Relaxed structures: LaTa2Ge2

Biaxial strain was applied to LaTa2Ge2 in the (100) plane. Positive strain is tensile. Indices refer to the conventional cell of the ordered crystal (I4/mmm). The atoms and the rest of the lattice relaxed, so that the only stress is the imposed one.

LaTa2Ge2 (I4/mmm), relaxed in PBEsol (GPAW):
{"group": "I4/mmm", "cell": {"a": 4.077, "c": 12.148}, "sites": [["Ge", "4e", 0, 0, 0.3932], ["La", "2a", 0, 0, 0], ["Ta", "4d", 0, 0.5, 0.25]]}

LaTa2Ge2 (I4/mmm), -1.5% biaxial strain in the (100) plane, relaxed in r2SCAN (VASP):
{"group": "Immm", "cell": {"a": 4.054, "b": 4.194, "c": 12.037}, "sites": [["Ge", "4i", 0, 0, 0.3925], ["La", "2a", 0, 0, 0], ["Ta", "4j", 0, 0.5, 0.2518]]}

LaTa2Ge2 (I4/mmm), -1.5% biaxial strain in the (100) plane, relaxed in PBEsol (GPAW):
{"group": "Immm", "cell": {"a": 4.016, "b": 4.161, "c": 11.965}, "sites": [["Ge", "4i", 0, 0, 0.3934], ["La", "2a", 0, 0, 0], ["Ta", "4j", 0, 0.5, 0.2519]]}

LaTa2Ge2 (I4/mmm), -0.75% biaxial strain in the (100) plane, relaxed in r2SCAN (VASP):
{"group": "Immm", "cell": {"a": 4.085, "b": 4.153, "c": 12.129}, "sites": [["Ge", "4i", 0, 0, 0.3923], ["La", "2a", 0, 0, 0], ["Ta", "4j", 0, 0.5, 0.2508]]}

LaTa2Ge2 (I4/mmm), -0.75% biaxial strain in the (100) plane, relaxed in PBEsol (GPAW):
{"group": "Immm", "cell": {"a": 4.047, "b": 4.119, "c": 12.057}, "sites": [["Ge", "4i", 0, 0, 0.3933], ["La", "2a", 0, 0, 0], ["Ta", "4j", 0, 0.5, 0.2509]]}

LaTa2Ge2 (I4/mmm), +0.75% biaxial strain in the (100) plane, relaxed in r2SCAN (VASP):
{"group": "Immm", "cell": {"a": 4.078, "b": 4.146, "c": 12.312}, "sites": [["Ge", "4i", 0, 0, 0.3917], ["La", "2a", 0, 0, 0], ["Ta", "4j", 0, 0.5, 0.2508]]}

LaTa2Ge2 (I4/mmm), +0.75% biaxial strain in the (100) plane, relaxed in PBEsol (GPAW):
{"group": "Immm", "cell": {"a": 4.037, "b": 4.108, "c": 12.239}, "sites": [["Ge", "4i", 0, 0, 0.393], ["La", "2a", 0, 0, 0], ["Ta", "4j", 0, 0.5, 0.2509]]}

LaTa2Ge2 (I4/mmm), +1.5% biaxial strain in the (100) plane, relaxed in r2SCAN (VASP):
{"group": "Immm", "cell": {"a": 4.041, "b": 4.177, "c": 12.404}, "sites": [["Ge", "4i", 0, 0, 0.3914], ["La", "2a", 0, 0, 0], ["Ta", "4j", 0, 0.5, 0.2517]]}

LaTa2Ge2 (I4/mmm), +1.5% biaxial strain in the (100) plane, relaxed in PBEsol (GPAW):
{"group": "Immm", "cell": {"a": 3.995, "b": 4.138, "c": 12.33}, "sites": [["Ge", "4i", 0, 0, 0.3927], ["La", "2a", 0, 0, 0], ["Ta", "4j", 0, 0.5, 0.2519]]}

LaTa2Ge2 (I4/mmm), +1.5% biaxial strain in the (100) plane, other dimensions held, relaxed in r2SCAN (VASP):
{"group": "Immm", "cell": {"a": 4.115, "b": 4.177, "c": 12.404}, "sites": [["Ge", "4i", 0, 0, 0.3907], ["La", "2a", 0, 0, 0], ["Ta", "4j", 0, 0.5, 0.2507]]}

LaTa2Ge2 (I4/mmm), +1.5% biaxial strain in the (100) plane, other dimensions held, relaxed in PBEsol (GPAW):
{"group": "Immm", "cell": {"a": 4.077, "b": 4.138, "c": 12.33}, "sites": [["Ge", "4i", 0, 0, 0.392], ["La", "2a", 0, 0, 0], ["Ta", "4j", 0, 0.5, 0.2507]]}
